Relaxed structures from a DFT study of Se on O's site in La2O3 (P-3m1)

They can include metastable forms and reference structures, such as a clean host or a free molecule. Learned potentials proposed many of the starting structures, and made any amorphous part.

A periodic cell (La48O71Se, charge -1, atomic moments summing to 0.5 μB), relaxed in r2SCAN:
120
Lattice="-11.8058 -6.8161 0 0 -13.6322 0 -7.8705 0 12.2532" pbc="T T T"
O -9.84 -17.043 0.005
O -7.87 -13.632 0.008
O -3.932 -13.635 0.004
O -9.826 -10.225 0.008
O -5.902 -10.224 0.001
Se -11.805 -6.816 0.001
O -7.873 -6.813 -0.001
O 0.001 -6.816 0.001
O -5.902 -3.408 0.001
La -5.924 -14.778 1.521
La -9.833 -14.742 1.519
La -7.848 -11.373 1.52
La -3.902 -11.381 1.524
La -11.798 -11.323 1.523
La -5.877 -7.961 1.504
La -1.97 -7.926 1.503
La -7.903 -4.562 1.522
La -3.952 -4.559 1.504
La -11.797 -18.063 1.663
La -9.736 -8.009 1.659
La -2.064 -1.194 1.66
O -7.883 -15.91 2.171
O -11.81 -15.813 2.217
O -9.838 -12.485 2.172
O -5.893 -12.504 2.171
O -7.79 -9.132 2.222
O -3.926 -9.1 2.155
O -5.917 -5.682 2.153
O -1.962 -5.664 2.153
O -4.015 -2.319 2.22
O -1.966 -12.498 2.275
O -11.806 -9.086 2.273
O -9.844 -5.683 2.276
O -13.782 -14.751 3.95
O -5.926 -14.778 3.985
O -9.834 -14.743 3.981
O -11.807 -11.374 3.982
O -7.848 -11.376 3.984
O -3.943 -11.348 3.985
O -9.788 -7.967 4.049
O -5.882 -7.951 3.952
O -3.942 -4.559 3.952
O -7.853 -4.542 3.982
O -11.816 -18.128 4.05
O -13.806 -7.986 4.05
La -7.892 -15.91 4.624
La -13.786 -12.492 4.609
La -9.833 -12.479 4.623
La -5.891 -12.509 4.623
La -3.928 -9.079 4.61
La -5.901 -5.691 4.609
La -13.786 -19.316 4.662
La -11.818 -15.847 4.668
La -11.797 -9.096 4.66
La -7.817 -9.109 4.669
La -9.837 -5.67 4.662
La -3.98 -2.308 4.668
O -13.803 -17.007 6.142
O -11.845 -13.644 6.113
O -7.871 -13.632 6.134
O -13.784 -10.267 6.141
O -9.838 -10.224 6.127
O -5.891 -10.181 6.114
O -15.74 -6.816 6.128
O -11.804 -6.816 6.121
O -7.829 -6.805 6.141
O -3.935 -6.816 6.128
O -9.838 -3.408 6.128
O -5.872 -3.441 6.114
La -15.695 -18.14 7.587
La -13.774 -14.757 7.645
La -9.838 -14.778 7.593
La -15.747 -11.369 7.645
La -7.878 -11.353 7.595
La -11.858 -11.34 7.586
La -9.841 -7.969 7.631
La -5.889 -7.956 7.646
La -13.784 -7.939 7.633
La -7.856 -4.601 7.586
La -11.784 -4.538 7.631
La -5.889 -1.132 7.594
O -9.887 -12.482 8.207
O -5.869 -12.462 8.205
O -7.859 -2.32 8.205
O -15.733 -15.889 8.304
O -11.821 -15.907 8.273
O -13.792 -12.498 8.303
O -15.732 -9.1 8.271
O -11.826 -9.073 8.271
O -7.868 -9.075 8.273
O -13.75 -5.67 8.27
O -9.841 -5.705 8.273
O -5.893 -5.697 8.304
O -15.66 -18.129 10.036
O -9.831 -14.765 9.979
O -7.869 -11.362 9.982
O -11.885 -11.316 10.034
O -17.709 -7.95 9.98
O -7.865 -4.635 10.038
O -17.713 -14.785 10.102
O -13.757 -14.766 10.102
O -15.75 -11.348 10.1
O -9.837 -7.964 10.082
O -13.782 -7.945 10.085
O -11.792 -4.538 10.084
La -17.611 -19.254 10.595
La -9.94 -12.44 10.596
La -7.878 -2.386 10.593
La -11.772 -15.886 10.733
La -15.773 -9.067 10.732
La -11.827 -9.075 10.736
La -7.877 -9.125 10.732
La -13.751 -5.67 10.734
La -9.841 -5.706 10.734
La -15.723 -15.889 10.751
La -17.705 -12.523 10.751
La -13.798 -12.487 10.75
O -9.848 -10.224 12.248
O -11.804 -6.816 12.247
O -9.835 -3.407 12.249

A periodic cell (La48O71Se, charge +1, atomic moments summing to 0.8 μB), relaxed in r2SCAN:
120
Lattice="-11.8058 -6.8161 0 0 -13.6322 0 -7.8705 0 12.2532" pbc="T T T"
O -11.804 -13.632 0.001
O -7.862 -13.629 0.013
O -3.93 -13.628 0.014
O -1.945 -10.254 0.013
O -5.9 -10.225 0.001
Se -11.801 -6.816 0.002
O -5.9 -3.408 0.002
O -1.963 -3.416 0.009
La -5.937 -14.788 1.526
La -9.829 -14.734 1.514
La -7.828 -11.397 1.524
La -3.913 -11.382 1.53
La -11.82 -11.339 1.525
La -5.871 -7.967 1.503
La -1.974 -7.913 1.506
La -7.917 -4.575 1.487
La -3.972 -4.566 1.509
La -11.86 -18.008 1.635
La -9.717 -8.084 1.637
La -2.09 -1.21 1.662
O -5.935 -5.691 2.148
O -7.892 -15.929 2.163
O -11.804 -15.801 2.219
O -9.83 -12.468 2.167
O -5.881 -12.517 2.188
O -7.784 -9.151 2.221
O -3.913 -9.098 2.156
O -9.93 -5.734 2.156
O -1.98 -5.663 2.163
O -4.021 -2.32 2.228
O -1.964 -12.514 2.26
O -11.809 -9.083 2.255
O -5.881 -7.948 3.95
O -7.926 -4.579 3.925
O -11.814 -18.11 4.009
O -5.936 -14.777 3.99
O -13.781 -14.75 3.953
O -9.82 -14.745 3.971
O -11.812 -11.366 3.977
O -7.848 -11.385 3.989
O -3.927 -11.357 3.989
O -13.824 -7.992 4.04
O -9.779 -7.987 4.009
O -3.957 -4.569 3.954
La -7.897 -15.936 4.613
La -13.796 -12.493 4.618
La -9.836 -12.479 4.622
La -5.881 -12.51 4.637
La -3.922 -9.072 4.613
La -9.878 -5.698 4.631
La -5.924 -5.69 4.599
La -13.769 -19.323 4.655
La -11.805 -15.835 4.677
La -11.8 -9.093 4.652
La -7.807 -9.116 4.677
La -3.991 -2.318 4.677
O -15.739 -13.632 6.128
O -11.818 -13.646 6.121
O -13.783 -10.265 6.139
O -9.835 -10.225 6.128
O -5.886 -10.182 6.117
O -15.739 -6.816 6.127
O -11.788 -6.805 6.078
O -7.852 -6.802 6.134
O -5.91 -3.451 6.093
O -9.835 -3.408 6.128
O -13.761 -16.998 6.162
O -7.884 -13.644 6.178
La -15.679 -18.13 7.578
La -9.793 -14.751 7.626
La -15.748 -11.378 7.641
La -7.87 -11.357 7.603
La -11.863 -11.333 7.579
La -9.834 -7.969 7.633
La -5.875 -7.955 7.638
La -13.792 -7.937 7.622
La -7.866 -4.614 7.579
La -11.773 -4.512 7.642
La -5.9 -1.126 7.599
La -13.746 -14.758 7.655
O -9.892 -12.463 8.247
O -5.846 -12.457 8.216
O -7.856 -2.338 8.247
O -15.714 -15.879 8.302
O -11.745 -15.87 8.33
O -13.789 -12.5 8.305
O -15.744 -9.093 8.267
O -11.823 -9.063 8.266
O -7.859 -9.084 8.278
O -13.734 -5.67 8.266
O -9.85 -5.703 8.284
O -5.889 -5.698 8.303
O -15.65 -18.128 10.027
O -7.862 -11.367 10
O -11.885 -11.298 10.035
O -17.706 -7.935 9.996
O -7.866 -4.647 10.036
O -17.692 -14.786 10.091
O -13.736 -14.759 10.107
O -9.74 -14.716 10.099
O -15.758 -11.351 10.099
O -9.841 -7.981 10.088
O -13.79 -7.932 10.068
O -11.779 -4.52 10.092
La -17.58 -19.239 10.593
La -9.953 -12.368 10.619
La -7.811 -2.439 10.62
La -15.7 -15.883 10.747
La -17.696 -12.536 10.749
La -15.756 -9.067 10.725
La -11.842 -9.052 10.731
La -7.852 -9.111 10.73
La -13.735 -5.661 10.73
La -9.841 -5.714 10.74
La -11.753 -15.874 10.768
La -13.798 -12.482 10.751
O -17.709 -17.034 12.247
O -17.723 -10.195 12.245
O -15.738 -6.821 12.24
O -11.808 -6.82 12.241

A periodic cell (La48O71Se, charge +3, atomic moments summing to 0.8 μB), relaxed in r2SCAN:
120
Lattice="-11.8058 -6.8161 0 0 -13.6322 0 -7.8705 0 12.2532" pbc="T T T"
O -7.864 -13.627 0.012
O -4.1 -13.62 0.034
O -1.948 -10.249 0.001
O 0 -6.818 -0.001
O -1.998 -3.563 0.021
O -10.271 -5.957 1.068
La -7.899 -4.575 1.388
La -11.94 -17.932 1.542
La -5.944 -14.768 1.525
La -9.816 -14.743 1.499
La -11.863 -11.414 1.537
La -7.819 -11.42 1.529
La -3.961 -11.373 1.547
La -5.884 -7.963 1.502
La -2.007 -7.904 1.512
La -3.983 -4.582 1.528
La -9.732 -8.23 1.581
La -2.122 -1.245 1.629
O -7.881 -15.971 2.131
O -5.965 -5.67 2.147
O -11.815 -15.77 2.203
O -9.834 -12.47 2.166
O -5.889 -12.505 2.231
O -1.968 -12.536 2.168
O -7.776 -9.172 2.227
O -11.844 -9.118 2.198
O -3.926 -9.099 2.17
O -2.018 -5.688 2.213
O -4.023 -2.325 2.214
O -8.112 -4.688 3.744
O -11.717 -18.186 3.876
O -9.807 -7.908 3.922
O -13.789 -14.769 3.963
O -9.799 -14.756 3.998
O -5.953 -14.79 3.982
O -11.829 -11.375 3.981
O -7.855 -11.379 3.995
O -3.887 -11.359 4.004
O -13.835 -7.994 4.008
O -5.896 -7.941 3.966
O -4.003 -4.565 3.99
La -7.891 -16.013 4.529
La -13.728 -19.337 4.617
La -11.814 -15.876 4.613
La -13.832 -12.504 4.645
La -9.837 -12.459 4.583
La -11.818 -9.094 4.626
La -3.934 -9.063 4.624
La -5.997 -5.689 4.576
La -5.876 -12.514 4.654
La -7.826 -9.113 4.667
La -4.008 -2.306 4.678
La -9.897 -5.725 4.868
O -11.822 -6.821 6.039
O -11.79 -13.701 6.138
O -13.777 -10.256 6.135
O -9.838 -10.229 6.124
O -5.9 -10.201 6.113
O -7.888 -6.755 6.111
O -3.934 -6.821 6.125
O -9.84 -3.41 6.125
O -6.069 -3.449 6.064
O -3.938 -0.004 6.122
O -13.611 -17.002 6.184
O -7.855 -13.637 6.209
La -9.783 -14.731 7.378
La -15.672 -18.152 7.569
La -15.742 -11.394 7.624
La -7.857 -11.365 7.623
La -11.851 -11.346 7.58
La -13.801 -7.942 7.593
La -5.845 -7.949 7.604
La -7.867 -4.581 7.634
La -5.952 -1.119 7.636
La -13.685 -14.765 7.674
La -9.838 -7.995 7.667
La -11.788 -4.444 7.718
O -5.842 -12.464 8.245
O -15.789 -9.097 8.242
O -15.678 -15.893 8.26
O -9.87 -12.55 8.33
O -13.781 -12.513 8.284
O -11.82 -9.077 8.25
O -7.848 -9.082 8.267
O -13.726 -5.665 8.264
O -9.879 -5.699 8.251
O -5.889 -5.684 8.283
O -7.964 -2.271 8.377
O -11.567 -15.768 8.507
O -15.657 -18.132 10.037
O -17.661 -14.766 10.033
O -11.902 -11.28 10.022
O -13.785 -7.951 10.013
O -7.862 -4.687 10.046
O -13.718 -14.784 10.099
O -15.75 -11.355 10.077
O -7.832 -11.338 10.05
O -9.842 -7.984 10.083
O -17.708 -7.924 10.081
O -11.798 -4.487 10.115
La -17.556 -19.216 10.625
La -15.697 -15.874 10.723
La -17.668 -12.554 10.734
La -13.793 -12.494 10.745
La -9.946 -12.216 10.669
La -15.71 -9.079 10.703
La -11.858 -9.032 10.719
La -7.812 -9.043 10.713
La -13.735 -5.691 10.723
La -9.864 -5.713 10.747
La -7.731 -2.527 10.711
La -11.793 -15.884 10.866
O -9.377 -14.479 11.211
O -17.679 -16.886 12.224
O -17.729 -10.207 12.242
O -15.573 -6.84 12.206
O -11.815 -6.827 12.237
O -13.768 -3.408 12.244
O -13.773 -10.227 12.252
Se -7.873 -0.005 12.251

A periodic cell (La48O71Se, charge +6), relaxed in r2SCAN:
120
Lattice="-11.8058 -6.8161 0 0 -13.6322 0 -7.8705 0 12.2532" pbc="T T T"
O -7.882 -13.66 0.001
O -9.823 -10.247 0.004
O -1.998 -10.221 0.013
O -5.962 -3.441 0.008
O -11.83 -13.611 0.074
O -4.144 -13.617 0.079
O -7.776 -6.929 0.058
O -10.454 -6.037 0.946
O -11.855 -8.293 1.014
La -11.868 -11.527 1.438
La -9.426 -8.191 1.449
La -7.803 -4.546 1.395
La -11.998 -17.882 1.507
La -9.837 -14.758 1.5
La -6.035 -14.77 1.525
La -7.867 -11.481 1.536
La -4.004 -11.35 1.533
La -5.819 -7.959 1.538
La -2.017 -7.914 1.515
La -3.974 -4.605 1.504
La -2.426 -1.109 1.455
O -1.973 -12.518 2.027
O -7.924 -15.991 2.143
O -11.823 -15.776 2.205
O -9.884 -12.509 2.152
O -5.917 -12.507 2.214
O -3.919 -9.113 2.2
O -5.932 -5.694 2.155
O -2.003 -5.702 2.199
O -4.127 -2.36 2.171
O -7.656 -9.252 2.251
O -8.096 -4.727 3.728
O -11.73 -18.196 3.821
O -11.853 -11.169 3.783
O -13.771 -8.042 3.804
O -9.883 -7.98 3.758
O -13.782 -14.759 3.983
O -9.814 -14.752 3.999
O -5.992 -14.795 4.005
O -7.915 -11.426 3.991
O -3.879 -11.397 3.976
O -5.891 -7.967 4.023
O -3.992 -4.578 3.959
La -13.71 -19.378 4.542
La -7.935 -16.047 4.524
La -11.81 -15.886 4.617
La -13.829 -12.479 4.615
La -5.899 -12.499 4.611
La -9.924 -12.44 4.568
La -3.909 -9.088 4.64
La -5.965 -5.716 4.592
La -3.981 -2.312 4.595
La -7.851 -9.157 4.664
La -11.846 -9.054 4.793
La -9.899 -5.776 4.802
O -11.848 -6.848 5.955
O -15.725 -13.601 6.111
O -11.777 -13.598 6.101
O -5.941 -10.311 6.132
O -13.831 -10.182 6.127
O -9.915 -10.224 6.095
O -7.968 -6.825 6.085
O -9.811 -3.433 6.112
O -6.046 -3.432 6.088
O -3.937 -0.102 6.108
O -13.632 -17.046 6.151
O -7.875 -13.638 6.268
La -9.768 -14.743 7.428
La -5.984 -1.159 7.409
La -15.677 -18.184 7.557
La -13.722 -14.748 7.622
La -15.784 -11.389 7.619
La -11.852 -11.369 7.614
La -13.895 -7.977 7.649
La -5.876 -7.995 7.583
La -7.893 -4.615 7.613
La -7.838 -11.447 7.664
La -9.834 -8.031 7.668
La -11.819 -4.474 7.66
O -15.697 -15.898 8.204
O -11.863 -9.075 8.236
O -9.925 -5.736 8.22
O -5.9 -5.724 8.242
O -13.808 -12.502 8.268
O -7.858 -9.165 8.291
O -13.738 -5.715 8.255
O -11.602 -15.794 8.442
O -9.874 -12.563 8.368
O -5.831 -12.585 8.359
O -15.969 -9.039 8.436
O -7.894 -2.278 8.45
O -15.58 -18.089 9.995
O -17.69 -14.798 10.018
O -11.909 -11.312 10.029
O -7.906 -4.83 10.007
O -13.713 -14.782 10.056
O -15.763 -11.389 10.064
O -13.829 -7.979 10.055
O -9.849 -8.035 10.067
O -11.837 -4.502 10.084
O -7.861 -11.403 10.193
La -17.508 -18.958 10.695
La -15.684 -15.837 10.684
La -17.672 -12.587 10.693
La -13.809 -12.507 10.731
La -10 -12.281 10.695
La -11.871 -9.064 10.712
La -7.85 -9.059 10.704
La -9.941 -5.791 10.701
La -13.731 -5.71 10.701
La -11.833 -15.916 10.779
La -15.653 -9.19 10.779
La -8.004 -2.734 10.784
O -9.509 -14.572 11.13
O -18.487 -7.529 11.117
O -13.83 -10.217 12.148
O -17.656 -16.954 12.167
O -11.823 -6.854 12.223
O -9.847 -3.663 12.214
Se -19.623 -6.898 12.252

A periodic cell (La48O71Se, charge +5, atomic moments summing to 0.8 μB), relaxed in r2SCAN:
120
Lattice="-11.8058 -6.8161 0 0 -13.6322 0 -7.8705 0 12.2532" pbc="T T T"
O -11.809 -13.578 0.022
O -9.782 -10.235 0.027
O -4.098 -13.61 0.051
O -7.788 -6.912 0.061
O -11.832 -8.323 0.895
O -10.462 -6.042 0.856
La -7.828 -4.533 1.345
La -11.854 -11.486 1.354
La -9.42 -8.187 1.41
La -11.987 -17.893 1.493
La -9.815 -14.769 1.476
La -6.01 -14.776 1.504
La -7.842 -11.466 1.5
La -4.019 -11.337 1.511
La -5.815 -7.949 1.489
La -2.001 -7.9 1.476
La -3.953 -4.589 1.486
La -2.382 -1.12 1.454
O -7.895 -15.977 2.141
O -9.865 -12.507 2.111
O -2 -12.509 2.074
O -5.928 -5.679 2.124
O -11.819 -15.771 2.173
O -5.906 -12.527 2.209
O -7.65 -9.239 2.227
O -3.902 -9.092 2.164
O -1.977 -5.699 2.165
O -4.102 -2.346 2.172
O -11.816 -11.145 3.707
O -9.881 -7.962 3.705
O -8.098 -4.721 3.697
O -11.728 -18.201 3.793
O -13.751 -8.048 3.797
O -13.771 -14.753 3.942
O -9.806 -14.752 4.004
O -5.957 -14.804 3.978
O -7.892 -11.422 3.973
O -3.892 -11.375 3.974
O -5.883 -7.945 3.969
O -3.967 -4.572 3.965
La -13.733 -19.376 4.538
La -7.898 -16.035 4.52
La -9.908 -12.426 4.505
La -5.97 -5.696 4.541
La -11.813 -15.891 4.583
La -13.777 -12.468 4.566
La -5.888 -12.525 4.621
La -7.832 -9.143 4.629
La -3.91 -9.065 4.601
La -3.974 -2.301 4.613
La -11.813 -9.062 4.763
La -9.891 -5.766 4.777
O -11.782 -13.572 6.043
O -15.657 -6.875 6.042
O -11.817 -6.845 5.961
O -6.064 -3.479 6.042
O -13.613 -17.033 6.122
O -15.709 -13.644 6.106
O -13.7 -10.235 6.066
O -9.9 -10.209 6.059
O -5.95 -10.236 6.088
O -7.972 -6.842 6.062
O -9.839 -3.471 6.066
O -7.84 -13.645 6.234
La -9.775 -14.725 7.324
La -15.649 -18.182 7.512
La -13.715 -14.761 7.603
La -15.764 -11.45 7.551
La -11.852 -11.362 7.575
La -7.838 -11.442 7.598
La -13.82 -7.957 7.593
La -5.865 -8.014 7.561
La -7.884 -4.615 7.582
La -11.787 -4.462 7.632
La -5.96 -1.178 7.586
La -9.804 -8.02 7.67
O -15.682 -15.923 8.2
O -13.788 -12.522 8.25
O -5.816 -12.518 8.203
O -15.791 -9.139 8.21
O -11.82 -9.07 8.233
O -13.715 -5.687 8.229
O -9.889 -5.728 8.228
O -5.911 -5.744 8.218
O -9.869 -12.562 8.311
O -7.85 -9.181 8.284
O -7.972 -2.298 8.315
O -11.592 -15.778 8.389
O -15.639 -18.163 9.986
O -17.679 -14.818 9.999
O -13.713 -14.805 10.049
O -15.77 -11.412 10.014
O -11.908 -11.307 9.998
O -13.807 -7.952 10.016
O -7.859 -4.708 10.016
O -11.811 -4.49 10.048
O -17.719 -7.978 10.107
O -9.813 -8.02 10.084
O -7.826 -11.468 10.15
La -17.512 -19.262 10.569
La -10.004 -12.277 10.64
La -15.69 -9.168 10.636
La -7.779 -2.554 10.649
La -15.693 -15.903 10.67
La -11.779 -15.907 10.738
La -17.672 -12.605 10.663
La -13.813 -12.519 10.705
La -11.855 -9.05 10.692
La -7.811 -9.119 10.687
La -13.709 -5.688 10.672
La -9.882 -5.735 10.689
O -9.534 -14.588 11.06
O -17.656 -16.927 12.227
O -15.735 -13.661 12.23
Se -7.903 -13.66 12.206
O -13.759 -10.261 12.185
O -9.842 -10.252 12.232
O -11.816 -6.836 12.195
O -9.895 -3.65 12.248
O -13.841 -3.459 12.23

A periodic cell (La24O35Se, charge +6), relaxed in HSE06:
60
Lattice="7.8705 0 -6.1266 -3.9353 6.8161 -6.1266 3.9353 6.8161 6.1266" pbc="T T T"
O 5.892 5.599 -8.54
O 2.043 5.595 -8.396
O 4.002 9.094 -8.403
La 2.094 7.883 -7.715
La 5.804 7.792 -7.514
La 3.971 4.607 -7.446
O 3.962 6.789 -6.215
O 5.903 9.901 -6.184
O 5.948 3.494 -6.104
O 0.13 6.69 -6.073
O 7.826 6.848 -6.072
O 2.04 10.288 -6.052
O -2.642 7.559 -5.187
O 7.778 12.147 -5.105
La 0.167 9.119 -4.756
La -1.585 5.415 -4.735
La 7.866 8.925 -4.681
La 3.917 2.295 -4.579
La 7.735 2.584 -4.592
La 2.061 5.719 -4.571
La 5.436 12.573 -4.593
La 5.987 5.725 -4.506
La 3.951 9.13 -4.543
O 5.939 1.126 -4.079
O 4.002 4.578 -3.975
O 2.035 7.993 -3.987
O 0.224 4.343 -3.94
O 5.902 7.939 -3.92
O 8.077 4.713 -3.771
O 3.662 11.427 -3.692
O -0.217 8.758 -2.48
O 7.862 9.323 -2.36
O 4.137 2.334 -2.164
O 2.003 5.723 -2.137
O 5.998 5.689 -2.109
O 3.962 9.061 -2.12
O -0.004 2.201 -2.005
La 0.029 4.549 -1.567
La 4.018 4.616 -1.585
La 1.965 7.954 -1.588
La 9.686 8.163 -1.556
La 2.177 1.459 -1.459
La 5.949 8.01 -1.523
La -0.183 10.871 -1.508
La 7.896 4.522 -1.439
La 4.144 11.239 -1.387
O 10.151 5.844 -1.099
O 1.123 12.897 -1.127
O 6.004 10.218 -0.108
O 2.05 3.509 -0.041
O 1.883 10.111 0.004
Se -0.001 13.508 0
O 3.967 6.801 0.098
O 7.683 6.875 0.123
La 2.057 5.666 1.288
La 5.789 5.7 1.382
La 3.969 8.884 1.627
O 3.915 4.513 2.283
O 1.948 7.82 2.263
O 5.96 7.885 2.341

A periodic cell (La24O35Se, charge +5, net moment 1 μB), relaxed in HSE06:
60
Lattice="7.8705 0 -6.1266 -3.9353 6.8161 -6.1266 3.9353 6.8161 6.1266" pbc="T T T"
O 5.869 5.62 -8.542
O 2.001 5.661 -8.386
O 4.022 9.122 -8.375
La 2.093 7.952 -7.688
La 5.846 7.834 -7.502
La 3.919 4.653 -7.422
O 2.117 3.451 -6.166
O 3.978 6.815 -6.178
O 5.94 3.523 -6.081
O 7.781 6.873 -6.068
O 5.898 9.867 -6.118
O 1.981 10.17 -6.075
O 0.119 6.704 -5.965
O 7.804 12.117 -5.257
O -2.677 7.532 -5.244
La 0.143 9.07 -4.782
La -1.59 5.41 -4.715
La 7.815 8.97 -4.688
La 3.903 2.34 -4.561
La 7.759 2.611 -4.57
La 5.482 12.631 -4.595
La 2.044 5.681 -4.54
La 3.961 9.074 -4.55
La 5.984 5.736 -4.446
O 5.932 1.2 -3.997
O 2.016 7.957 -3.956
O 0.204 4.339 -3.887
O 4.015 4.598 -3.89
O 3.775 11.354 -3.874
O 5.898 7.93 -3.835
O 8.06 4.742 -3.711
O -0.171 8.825 -2.446
O 7.82 9.39 -2.366
O 4.049 2.296 -2.111
O 1.987 5.697 -2.075
O 3.927 9.091 -2.092
O -0.04 2.152 -2.008
O 5.991 5.685 -2.025
O 1.87 12.472 -1.915
La 1.959 7.93 -1.582
La 9.608 8.191 -1.575
La 0.014 10.986 -1.583
La 2.126 1.239 -1.548
La 0.016 4.496 -1.535
La 4.011 4.582 -1.506
La 5.914 8.025 -1.453
La 4.007 11.326 -1.484
La 7.906 4.532 -1.381
O 10.159 5.838 -1.154
Se 11.716 6.752 -0.051
O 1.929 3.512 0.036
O 3.951 6.814 0.122
O 7.777 6.972 0.101
O 1.922 10.079 0.112
La 2.015 5.672 1.283
La 5.775 5.699 1.593
La 3.902 8.907 1.59
O 3.862 4.49 2.204
O 5.927 7.948 2.245
O 1.891 7.827 2.263

A periodic cell (La24O35Se, charge +4), relaxed in HSE06:
60
Lattice="7.8705 0 -6.1266 -3.9353 6.8161 -6.1266 3.9353 6.8161 6.1266" pbc="T T T"
O 5.891 5.712 -8.372
O 4.005 9.099 -8.357
O 1.926 5.607 -8.294
La 3.897 4.587 -7.659
La 2.026 7.897 -7.703
La 5.767 7.854 -7.412
O 6.086 3.474 -6.154
O 3.894 6.818 -6.222
O 0.29 6.9 -6.246
O 5.873 10.106 -6.179
O -2.221 7.791 -4.967
La 3.96 2.209 -4.67
La 2.03 5.715 -4.685
La -0.016 9.005 -4.735
La 7.861 2.531 -4.552
La -1.936 5.452 -4.582
La 5.993 5.668 -4.593
La 7.859 9.016 -4.573
La 3.873 9.136 -4.524
La 5.707 12.347 -4.506
O 5.99 1.043 -4.185
O 0.057 4.496 -4.091
O 3.994 4.515 -4.107
O 5.853 7.938 -4.019
O 1.958 8.009 -3.998
O 7.811 11.292 -3.951
O 8.121 4.721 -3.757
O 3.701 11.412 -3.683
O -0.24 8.762 -2.414
O 4.099 2.333 -2.294
O 2.03 5.715 -2.279
O 0.076 2.371 -2.223
O 5.947 5.661 -2.245
O 7.808 9.122 -2.151
O 3.908 9.074 -2.13
La 3.996 4.59 -1.669
La 0.052 4.639 -1.604
La 1.922 7.931 -1.601
La 9.82 8.305 -1.571
La 2.144 1.47 -1.489
La 5.876 7.932 -1.544
La -0.121 10.872 -1.521
La 7.83 4.558 -1.404
La 4.011 11.289 -1.333
O 10.379 6.053 -0.966
O 1.279 12.876 -1.028
O 1.737 10.071 -0.152
O 2.07 3.617 -0.138
O 5.823 10.18 -0.082
O 6.017 3.524 -0.033
O 7.605 6.675 0.035
O 0.045 6.762 -0.003
O 3.975 6.77 0.029
La 2.066 5.718 1.278
La 5.829 5.673 1.383
La 4.033 8.993 1.54
O 1.999 7.907 2.238
O 3.885 4.503 2.306
O 5.97 7.885 2.268
Se 3.924 6.781 6.076

A periodic cell (La24O35Se, charge +3, net moment 1 μB), relaxed in HSE06:
60
Lattice="7.8705 0 -6.1266 -3.9353 6.8161 -6.1266 3.9353 6.8161 6.1266" pbc="T T T"
O 5.908 5.719 -8.362
O 1.911 5.664 -8.287
O 4.017 9.128 -8.334
La 2.028 7.947 -7.685
La 3.879 4.618 -7.636
La 5.824 7.901 -7.403
O 3.92 6.837 -6.183
O 0.193 6.894 -6.193
Se 7.867 0.006 -6.123
O 6.082 3.472 -6.1
O 5.883 10.038 -6.078
O -2.42 7.677 -5.071
La -0.007 9.036 -4.775
La 3.946 2.271 -4.679
La 2.006 5.683 -4.666
La -1.926 5.404 -4.554
La 7.819 9.061 -4.556
La 7.824 2.584 -4.536
La 5.98 5.697 -4.531
La 3.893 9.068 -4.536
La 5.736 12.392 -4.523
O 5.974 1.116 -4.067
O 0.068 4.484 -4.015
O 3.998 4.552 -4.035
O 1.926 7.982 -3.988
O 5.862 7.922 -3.917
O 3.829 11.32 -3.864
O 7.808 11.332 -3.91
O 8.094 4.771 -3.702
O -0.228 8.861 -2.421
O 4.038 2.308 -2.265
O 0.065 2.303 -2.22
O 2.01 5.715 -2.223
O 5.931 5.654 -2.157
O 3.871 9.071 -2.103
O 7.799 9.151 -2.115
O 1.891 12.511 -2.067
La 2.134 1.231 -1.604
La 0.057 4.572 -1.573
La 3.974 4.562 -1.595
La 1.887 7.935 -1.606
La 9.796 8.246 -1.569
La 0.046 11.047 -1.588
La 5.864 7.943 -1.468
La 3.916 11.355 -1.452
La 7.842 4.583 -1.342
O 10.331 5.988 -1.013
O 1.991 3.607 -0.055
O 5.911 3.422 -0.017
O 7.667 6.724 0.047
O 0.005 6.818 0
O 1.783 10.159 -0.044
O 5.899 10.217 0.001
O 3.947 6.792 0.059
La 2.039 5.733 1.275
La 3.991 9.016 1.508
La 5.835 5.677 1.556
O 3.844 4.493 2.208
O 1.962 7.914 2.24
O 5.956 7.96 2.16

A periodic cell (La24O35Se, charge +2), relaxed in HSE06:
60
Lattice="7.8705 0 -6.1266 -3.9353 6.8161 -6.1266 3.9353 6.8161 6.1266" pbc="T T T"
O 5.933 5.63 -8.302
O 1.897 5.692 -8.244
O 3.907 9.165 -8.244
La 3.88 4.62 -7.64
La 5.821 7.913 -7.637
La 1.957 7.983 -7.629
O 3.97 6.835 -6.202
O -0.035 6.864 -6.173
O 5.942 10.008 -6.162
O 6.04 3.394 -6.127
La 3.945 2.272 -4.668
La 2 5.655 -4.68
La -0.113 9.012 -4.702
La 5.988 5.711 -4.592
La 3.936 9.04 -4.619
La 7.805 9.091 -4.623
La 7.817 2.496 -4.461
La -1.893 5.545 -4.511
La 5.774 12.477 -4.492
O -2.161 7.877 -4.15
O 3.997 4.559 -4.053
O 1.937 7.948 -4.071
O 0.059 4.492 -4.01
O 3.882 11.307 -3.971
O 5.887 1.152 -3.91
O 5.891 7.924 -3.937
O 7.818 11.362 -3.928
O 8.089 4.729 -3.705
O 0.036 2.274 -2.276
O -0.069 8.911 -2.315
O 3.964 2.323 -2.23
O 2.005 5.678 -2.245
O 5.922 5.678 -2.188
O 3.895 9.062 -2.18
O 7.793 9.172 -2.171
O 1.956 12.46 -2.228
La 2.083 1.158 -1.671
La 0.066 4.514 -1.556
La 3.986 4.561 -1.602
La 1.955 7.908 -1.631
La 9.765 8.258 -1.585
La 0.133 11.079 -1.576
La 5.885 7.954 -1.493
La 3.897 11.33 -1.5
La 7.813 4.589 -1.34
O 10.401 6.015 -0.96
O 5.91 3.515 -0.083
O 1.88 10.173 -0.078
O 1.919 3.511 -0.02
O 0.025 6.732 0
O 3.91 6.788 0.005
O 7.721 6.812 -0.018
Se 11.765 6.817 -0.005
O 5.88 10.214 -0.014
La 1.995 5.715 1.249
La 5.831 5.639 1.511
La 3.952 9.026 1.474
O 5.934 7.939 2.117
O 3.806 4.507 2.215
O 1.929 7.894 2.213
